Relaxed structures: Hf4SnC2As

In Hf4SnC2As, every Sn atom was replaced by Al or Cd. Each began in the structure of Hf4SnC2As, and the atoms and the lattice relaxed within its symmetry.

Hf4SnC2As (P-6m2), relaxed in PBEsol (VASP):
{"group": "P-6m2", "cell": {"a": 3.346, "c": 13.369}, "sites": [["As", "1b", 0, 0, 0.5], ["C", "2h", "1/3", "2/3", 0.2662], ["Hf", "2g", 0, 0, 0.1765], ["Hf", "2i", "2/3", "1/3", 0.3584], ["Sn", "1e", "2/3", "1/3", 0]]}

Hf4SnC2As (P-6m2), relaxed in LDA (Quantum ESPRESSO):
{"group": "P-6m2", "cell": {"a": 3.326, "c": 13.269}, "sites": [["As", "1b", 0, 0, 0.5], ["C", "2h", "1/3", "2/3", 0.2658], ["Hf", "2g", 0, 0, 0.176], ["Hf", "2i", "2/3", "1/3", 0.3582], ["Sn", "1e", "2/3", "1/3", 0]]}

Hf4AlC2As (P-6m2), relaxed in PBEsol (VASP):
{"group": "P-6m2", "cell": {"a": 3.304, "c": 13.424}, "sites": [["Al", "1e", "2/3", "1/3", 0], ["As", "1b", 0, 0, 0.5], ["C", "2h", "1/3", "2/3", 0.263], ["Hf", "2g", 0, 0, 0.1716], ["Hf", "2i", "2/3", "1/3", 0.3546]]}

Hf4AlC2As (P-6m2), relaxed in LDA (Quantum ESPRESSO):
{"group": "P-6m2", "cell": {"a": 3.284, "c": 13.326}, "sites": [["Al", "1e", "2/3", "1/3", 0], ["As", "1b", 0, 0, 0.5], ["C", "2h", "1/3", "2/3", 0.2626], ["Hf", "2g", 0, 0, 0.171], ["Hf", "2i", "2/3", "1/3", 0.3545]]}

Hf4CdC2As (P-6m2), relaxed in PBEsol (VASP):
{"group": "P-6m2", "cell": {"a": 3.312, "c": 13.73}, "sites": [["As", "1b", 0, 0, 0.5], ["C", "2h", "1/3", "2/3", 0.2681], ["Cd", "1e", "2/3", "1/3", 0], ["Hf", "2g", 0, 0, 0.1801], ["Hf", "2i", "2/3", "1/3", 0.3584]]}

Hf4CdC2As (P-6m2), relaxed in LDA (Quantum ESPRESSO):
{"group": "P-6m2", "cell": {"a": 3.29, "c": 13.584}, "sites": [["As", "1b", 0, 0, 0.5], ["C", "2h", "1/3", "2/3", 0.267], ["Cd", "1e", "2/3", "1/3", 0], ["Hf", "2g", 0, 0, 0.1785], ["Hf", "2i", "2/3", "1/3", 0.3579]]}

Hf4AlC2As (P-6m2), held on the lattice of Hf4SnC2As, relaxed in r2SCAN (VASP):
{"group": "P-6m2", "cell": {"a": 3.381, "c": 13.356}, "sites": [["Al", "1e", "2/3", "1/3", 0], ["As", "1b", 0, 0, 0.5], ["C", "2h", "1/3", "2/3", 0.265], ["Hf", "2g", 0, 0, 0.1727], ["Hf", "2i", "2/3", "1/3", 0.3573]]}

Hf4AlC2As (P-6m2), held on the lattice of Hf4SnC2As, relaxed in PBEsol (VASP):
{"group": "P-6m2", "cell": {"a": 3.346, "c": 13.369}, "sites": [["Al", "1e", "2/3", "1/3", 0], ["As", "1b", 0, 0, 0.5], ["C", "2h", "1/3", "2/3", 0.2637], ["Hf", "2g", 0, 0, 0.1725], ["Hf", "2i", "2/3", "1/3", 0.3554]]}

Hf4AlC2As (P-6m2), held on the lattice of Hf4SnC2As, relaxed in LDA (Quantum ESPRESSO):
{"group": "P-6m2", "cell": {"a": 3.326, "c": 13.27}, "sites": [["Al", "1e", "2/3", "1/3", 0], ["As", "1b", 0, 0, 0.5], ["C", "2h", "1/3", "2/3", 0.2633], ["Hf", "2g", 0, 0, 0.1719], ["Hf", "2i", "2/3", "1/3", 0.3553]]}
